Relaxed structures: C10H10Cl4N2Pt

In C10H10Cl4N2Pt, every Cl atom was replaced by F, Br or I. Each began in the structure of C10H10Cl4N2Pt, and the atoms and the lattice relaxed within its symmetry.

C10H10Cl4N2Pt (C2/m), relaxed in rVV10:
{"group": "C2/m", "cell": {"a": 10.262, "b": 11.644, "c": 6.691, "beta": 128.38}, "sites": [["C", "4i", 0.0445, 0, 0.1391], ["C", "8j", 0.0886, 0.1035, 0.2761], ["C", "8j", 0.1742, 0.1016, 0.5371], ["Cl", "8j", 0.1165, 0.3579, 0.8159], ["H", "4i", 0.2196, 0.5, 0.1436], ["H", "8j", 0.0547, 0.1869, 0.1838], ["H", "8j", 0.2078, 0.1784, 0.6528], ["N", "4i", 0.2147, 0, 0.6599], ["Pt", "2d", 0, 0.5, 0.5]]}

C10H10F4N2Pt (C2/m), relaxed in HSE06+D3(BJ):
{"group": "C2/m", "cell": {"a": 10.403, "b": 9.975, "c": 5.992, "beta": 122.68}, "sites": [["C", "4i", 0.0468, 0, 0.9415], ["C", "8j", 0.0901, 0.1198, 0.8802], ["C", "8j", 0.178, 0.1171, 0.7727], ["F", "8j", 0.1147, 0.3664, 0.4312], ["H", "4i", 0.2105, 0.5, 0.3495], ["H", "8j", 0.0513, 0.2163, 0.9018], ["H", "8j", 0.209, 0.206, 0.709], ["N", "4i", 0.2213, 0, 0.7273], ["Pt", "2d", 0, 0.5, 0.5]]}

C10H10Br4N2Pt (C2/m), relaxed in r2SCAN+D3(BJ):
{"group": "C2/m", "cell": {"a": 10.289, "b": 12.247, "c": 6.838, "beta": 128.56}, "sites": [["Br", "8j", 0.1123, 0.3585, 0.8196], ["C", "4i", 0.043, 0, 0.1354], ["C", "8j", 0.0858, 0.0978, 0.2685], ["C", "8j", 0.1696, 0.0959, 0.5224], ["H", "4i", 0.2255, 0.5, 0.1676], ["H", "8j", 0.0545, 0.1766, 0.1793], ["H", "8j", 0.2044, 0.1684, 0.6356], ["N", "4i", 0.2089, 0, 0.6415], ["Pt", "2d", 0, 0.5, 0.5]]}

C10H10Br4N2Pt (C2/m), relaxed in HSE06+D3(BJ):
{"group": "C2/m", "cell": {"a": 10.338, "b": 12.144, "c": 6.77, "beta": 128.02}, "sites": [["Br", "8j", 0.1124, 0.3582, 0.8196], ["C", "4i", 0.0435, 0, 0.1363], ["C", "8j", 0.0862, 0.0984, 0.2695], ["C", "8j", 0.1703, 0.0963, 0.5243], ["H", "4i", 0.2245, 0.5, 0.165], ["H", "8j", 0.054, 0.1779, 0.1799], ["H", "8j", 0.205, 0.1694, 0.6379], ["N", "4i", 0.21, 0, 0.6433], ["Pt", "2d", 0, 0.5, 0.5]]}

C10H10I4N2Pt (C2/m), relaxed in r2SCAN+D3(BJ):
{"group": "C2/m", "cell": {"a": 10.593, "b": 13.134, "c": 7.111, "beta": 128.37}, "sites": [["C", "4i", 0.0402, 0, 0.1295], ["C", "8j", 0.0806, 0.0912, 0.2572], ["C", "8j", 0.1601, 0.0894, 0.5006], ["H", "4i", 0.2393, 0.5, 0.2023], ["H", "8j", 0.0518, 0.1648, 0.1722], ["H", "8j", 0.1945, 0.1571, 0.6093], ["I", "8j", 0.1126, 0.3582, 0.8264], ["N", "4i", 0.1973, 0, 0.6146], ["Pt", "2d", 0, 0.5, 0.5]]}

C10H10I4N2Pt (C2/m), relaxed in HSE06+D3(BJ):
{"group": "C2/m", "cell": {"a": 10.532, "b": 12.953, "c": 7.026, "beta": 127.95}, "sites": [["C", "4i", 0.0407, 0, 0.1307], ["C", "8j", 0.0811, 0.0922, 0.2588], ["C", "8j", 0.1613, 0.0903, 0.5036], ["H", "4i", 0.2378, 0.5, 0.1978], ["H", "8j", 0.0517, 0.1668, 0.1731], ["H", "8j", 0.1957, 0.1589, 0.6132], ["I", "8j", 0.1128, 0.3573, 0.8269], ["N", "4i", 0.1989, 0, 0.6179], ["Pt", "2d", 0, 0.5, 0.5]]}

C10H10Br4N2Pt (C2/m), held on the lattice of C10H10Cl4N2Pt, relaxed in rVV10:
{"group": "C2/m", "cell": {"a": 10.262, "b": 11.645, "c": 6.693, "beta": 128.4}, "sites": [["Br", "8j", 0.1166, 0.35, 0.8271], ["C", "4i", 0.0458, 0, 0.1384], ["C", "8j", 0.092, 0.1035, 0.2745], ["C", "8j", 0.1762, 0.1016, 0.5344], ["H", "4i", 0.2207, 0.5, 0.1483], ["H", "8j", 0.0613, 0.1865, 0.1822], ["H", "8j", 0.2107, 0.1783, 0.6504], ["N", "4i", 0.2142, 0, 0.6555], ["Pt", "2d", 0, 0.5, 0.5]]}

C10H10Br4N2Pt (C2/m), held on the lattice of C10H10Cl4N2Pt, relaxed in r2SCAN+D3(BJ):
{"group": "C2/m", "cell": {"a": 10.183, "b": 11.688, "c": 6.706, "beta": 129.37}, "sites": [["Br", "8j", 0.1148, 0.3527, 0.8239], ["C", "4i", 0.0452, 0, 0.1387], ["C", "8j", 0.0904, 0.1025, 0.2745], ["C", "8j", 0.1748, 0.1005, 0.5347], ["H", "4i", 0.2214, 0.5, 0.1486], ["H", "8j", 0.0594, 0.1847, 0.1821], ["H", "8j", 0.2095, 0.1763, 0.6509], ["N", "4i", 0.2133, 0, 0.6555], ["Pt", "2d", 0, 0.5, 0.5]]}

C10H10Br4N2Pt (C2/m), held on the lattice of C10H10Cl4N2Pt, relaxed in HSE06+D3(BJ):
{"group": "C2/m", "cell": {"a": 10.291, "b": 11.615, "c": 6.635, "beta": 128.58}, "sites": [["Br", "8j", 0.1158, 0.3524, 0.8238], ["C", "4i", 0.0457, 0, 0.1395], ["C", "8j", 0.0907, 0.1029, 0.2752], ["C", "8j", 0.1759, 0.1007, 0.5362], ["H", "4i", 0.2196, 0.5, 0.1463], ["H", "8j", 0.0586, 0.1856, 0.1825], ["H", "8j", 0.2105, 0.1769, 0.653], ["N", "4i", 0.215, 0, 0.657], ["Pt", "2d", 0, 0.5, 0.5]]}
